Relaxed structures: W2SSe3

Sheets with different numbers of (001) layers were taken from layered W2SSe3, stacked as in the bulk. Indices refer to the conventional cell of the ordered crystal (P2/m). On the hexagonal axes of the simpler crystal in which S and Se aren't told apart, (001) is of the type {0001}. Each sheet stands free in vacuum, and its atoms and in-plane lattice relaxed.

A sheet of W2SSe3 (P2/m), 2 layers, relaxed in PBE+D3(BJ) (GPAW):
12
Lattice="3.2483 0 0 0 5.6211 0 0 0 22.8258" pbc="T T F"
Se 0 3.804 6.486
S 1.624 0.997 6.658
W 0 1.915 8.188
W 1.624 4.759 8.187
Se 1.624 0.998 9.907
Se 0 3.803 9.875
Se 1.624 4.739 12.918
Se 0 1.933 12.951
W 1.624 0.978 14.639
W 0 3.821 14.637
S 1.624 4.74 16.168
Se 0 1.933 16.34
